Relaxed structures: BaTiO3

Biaxial strain was applied to BaTiO3 in the (100) plane. Positive strain is tensile. The atoms and the rest of the lattice relaxed, so that the only stress is the imposed one.

BaTiO3 (P4mm), -1% biaxial strain in the (100) plane, relaxed in r2SCAN (our DFT code):
{"group": "Pmm2", "cell": {"a": 3.933, "b": 4.0, "c": 4.072}, "sites": [["Ba", "1d", 0.5, 0.5, 0.417], ["O", "1a", 0, 0, 0.4505], ["O", "1b", 0, 0.5, 0.9344], ["O", "1c", 0.5, 0, 0.9382], ["Ti", "1a", 0, 0, 0.8998]]}

BaTiO3 (P4mm), -1% biaxial strain in the (100) plane, relaxed in PBEsol (our DFT code):
{"group": "Pmm2", "cell": {"a": 3.916, "b": 3.982, "c": 4.003}, "sites": [["Ba", "1d", 0.5, 0.5, 0.4198], ["O", "1a", 0, 0, 0.4432], ["O", "1b", 0, 0.5, 0.9337], ["O", "1c", 0.5, 0, 0.9371], ["Ti", "1a", 0, 0, 0.9062]]}

BaTiO3 (P4mm), -1% biaxial strain in the (100) plane, relaxed in r2SCAN+SOC (our DFT code):
{"group": "Pmm2", "cell": {"a": 3.932, "b": 4.0, "c": 4.072}, "sites": [["Ba", "1d", 0.5, 0.5, 0.4171], ["O", "1a", 0, 0, 0.4502], ["O", "1b", 0, 0.5, 0.9344], ["O", "1c", 0.5, 0, 0.9383], ["Ti", "1a", 0, 0, 0.8999]]}

BaTiO3 (P4mm), -1% biaxial strain in the (100) plane, relaxed in WC (SIESTA):
{"group": "Pmm2", "cell": {"a": 3.93, "b": 3.997, "c": 4.0}, "sites": [["Ba", "1d", 0.5, 0.5, 0.422], ["O", "1a", 0, 0, 0.4405], ["O", "1b", 0, 0.5, 0.9328], ["O", "1c", 0.5, 0, 0.9354], ["Ti", "1a", 0, 0, 0.9093]]}

BaTiO3 (P4mm), -0.5% biaxial strain in the (100) plane, relaxed in r2SCAN (our DFT code):
{"group": "Pmm2", "cell": {"a": 3.952, "b": 3.986, "c": 4.093}, "sites": [["Ba", "1d", 0.5, 0.5, 0.416], ["O", "1a", 0, 0, 0.4522], ["O", "1b", 0, 0.5, 0.9357], ["O", "1c", 0.5, 0, 0.9376], ["Ti", "1a", 0, 0, 0.8984]]}

BaTiO3 (P4mm), -0.5% biaxial strain in the (100) plane, relaxed in PBEsol (our DFT code):
{"group": "Pmm2", "cell": {"a": 3.936, "b": 3.969, "c": 4.024}, "sites": [["Ba", "1d", 0.5, 0.5, 0.4187], ["O", "1a", 0, 0, 0.4452], ["O", "1b", 0, 0.5, 0.935], ["O", "1c", 0.5, 0, 0.9369], ["Ti", "1a", 0, 0, 0.9042]]}

BaTiO3 (P4mm), -0.5% biaxial strain in the (100) plane, relaxed in r2SCAN+SOC (our DFT code):
{"group": "Pmm2", "cell": {"a": 3.952, "b": 3.986, "c": 4.092}, "sites": [["Ba", "1d", 0.5, 0.5, 0.4161], ["O", "1a", 0, 0, 0.4521], ["O", "1b", 0, 0.5, 0.9357], ["O", "1c", 0.5, 0, 0.9378], ["Ti", "1a", 0, 0, 0.8983]]}

BaTiO3 (P4mm), -0.5% biaxial strain in the (100) plane, relaxed in WC (SIESTA):
{"group": "Pmm2", "cell": {"a": 3.949, "b": 3.983, "c": 4.02}, "sites": [["Ba", "1d", 0.5, 0.5, 0.4208], ["O", "1a", 0, 0, 0.4427], ["O", "1b", 0, 0.5, 0.9341], ["O", "1c", 0.5, 0, 0.9357], ["Ti", "1a", 0, 0, 0.9067]]}

BaTiO3 (P4mm), +0.5% biaxial strain in the (100) plane, relaxed in r2SCAN (our DFT code):
{"group": "Pmm2", "cell": {"a": 3.958, "b": 3.992, "c": 4.134}, "sites": [["Ba", "1d", 0.5, 0.5, 0.5863], ["O", "1a", 0, 0, 0.544], ["O", "1b", 0, 0.5, 0.0636], ["O", "1c", 0.5, 0, 0.0614], ["Ti", "1a", 0, 0, 0.1046]]}

BaTiO3 (P4mm), +0.5% biaxial strain in the (100) plane, relaxed in PBEsol (our DFT code):
{"group": "Pmm2", "cell": {"a": 3.942, "b": 3.975, "c": 4.064}, "sites": [["Ba", "1d", 0.5, 0.5, 0.5837], ["O", "1a", 0, 0, 0.5508], ["O", "1b", 0, 0.5, 0.064], ["O", "1c", 0.5, 0, 0.0619], ["Ti", "1a", 0, 0, 0.0995]]}

BaTiO3 (P4mm), +0.5% biaxial strain in the (100) plane, relaxed in r2SCAN+SOC (our DFT code):
{"group": "Pmm2", "cell": {"a": 3.959, "b": 3.992, "c": 4.134}, "sites": [["Ba", "1d", 0.5, 0.5, 0.5863], ["O", "1a", 0, 0, 0.5441], ["O", "1b", 0, 0.5, 0.0636], ["O", "1c", 0.5, 0, 0.0615], ["Ti", "1a", 0, 0, 0.1045]]}

BaTiO3 (P4mm), +0.5% biaxial strain in the (100) plane, relaxed in WC (SIESTA):
{"group": "Pmm2", "cell": {"a": 3.956, "b": 3.989, "c": 4.06}, "sites": [["Ba", "1d", 0.5, 0.5, 0.5812], ["O", "1a", 0, 0, 0.5533], ["O", "1b", 0, 0.5, 0.065], ["O", "1c", 0.5, 0, 0.0632], ["Ti", "1a", 0, 0, 0.0973]]}

BaTiO3 (P4mm), +1% biaxial strain in the (100) plane, relaxed in r2SCAN (our DFT code):
{"group": "Pmm2", "cell": {"a": 3.945, "b": 4.012, "c": 4.155}, "sites": [["Ba", "1d", 0.5, 0.5, 0.5875], ["O", "1a", 0, 0, 0.5422], ["O", "1b", 0, 0.5, 0.0644], ["O", "1c", 0.5, 0, 0.0599], ["Ti", "1a", 0, 0, 0.106]]}

BaTiO3 (P4mm), +1% biaxial strain in the (100) plane, relaxed in PBEsol (our DFT code):
{"group": "Pmm2", "cell": {"a": 3.929, "b": 3.995, "c": 4.084}, "sites": [["Ba", "1d", 0.5, 0.5, 0.585], ["O", "1a", 0, 0, 0.5489], ["O", "1b", 0, 0.5, 0.0645], ["O", "1c", 0.5, 0, 0.0603], ["Ti", "1a", 0, 0, 0.1012]]}

BaTiO3 (P4mm), +1% biaxial strain in the (100) plane, relaxed in r2SCAN+SOC (our DFT code):
{"group": "Pmm2", "cell": {"a": 3.945, "b": 4.012, "c": 4.154}, "sites": [["Ba", "1d", 0.5, 0.5, 0.5876], ["O", "1a", 0, 0, 0.5422], ["O", "1b", 0, 0.5, 0.0644], ["O", "1c", 0.5, 0, 0.0599], ["Ti", "1a", 0, 0, 0.106]]}

BaTiO3 (P4mm), +1% biaxial strain in the (100) plane, relaxed in WC (SIESTA):
{"group": "Pmm2", "cell": {"a": 3.944, "b": 4.009, "c": 4.08}, "sites": [["Ba", "1d", 0.5, 0.5, 0.5823], ["O", "1a", 0, 0, 0.5513], ["O", "1b", 0, 0.5, 0.0653], ["O", "1c", 0.5, 0, 0.0618], ["Ti", "1a", 0, 0, 0.0992]]}

BaTiO3 (P4mm), +1% biaxial strain in the (100) plane, other dimensions held, relaxed in r2SCAN (our DFT code):
{"group": "Pmm2", "cell": {"a": 3.972, "b": 4.012, "c": 4.155}, "sites": [["Ba", "1d", 0.5, 0.5, 0.5876], ["O", "1a", 0, 0, 0.5419], ["O", "1b", 0, 0.5, 0.0635], ["O", "1c", 0.5, 0, 0.061], ["Ti", "1a", 0, 0, 0.106]]}

BaTiO3 (P4mm), +1% biaxial strain in the (100) plane, other dimensions held, relaxed in PBEsol (our DFT code):
{"group": "Pmm2", "cell": {"a": 3.955, "b": 3.995, "c": 4.084}, "sites": [["Ba", "1d", 0.5, 0.5, 0.5851], ["O", "1a", 0, 0, 0.5485], ["O", "1b", 0, 0.5, 0.0638], ["O", "1c", 0.5, 0, 0.0613], ["Ti", "1a", 0, 0, 0.1013]]}

BaTiO3 (P4mm), +1% biaxial strain in the (100) plane, other dimensions held, relaxed in r2SCAN+SOC (our DFT code):
{"group": "Pmm2", "cell": {"a": 3.972, "b": 4.012, "c": 4.154}, "sites": [["Ba", "1d", 0.5, 0.5, 0.5877], ["O", "1a", 0, 0, 0.5418], ["O", "1b", 0, 0.5, 0.0635], ["O", "1c", 0.5, 0, 0.061], ["Ti", "1a", 0, 0, 0.106]]}

BaTiO3 (P4mm), +1% biaxial strain in the (100) plane, other dimensions held, relaxed in WC (SIESTA):
{"group": "Pmm2", "cell": {"a": 3.969, "b": 4.009, "c": 4.08}, "sites": [["Ba", "1d", 0.5, 0.5, 0.5825], ["O", "1a", 0, 0, 0.5509], ["O", "1b", 0, 0.5, 0.0646], ["O", "1c", 0.5, 0, 0.0626], ["Ti", "1a", 0, 0, 0.0993]]}
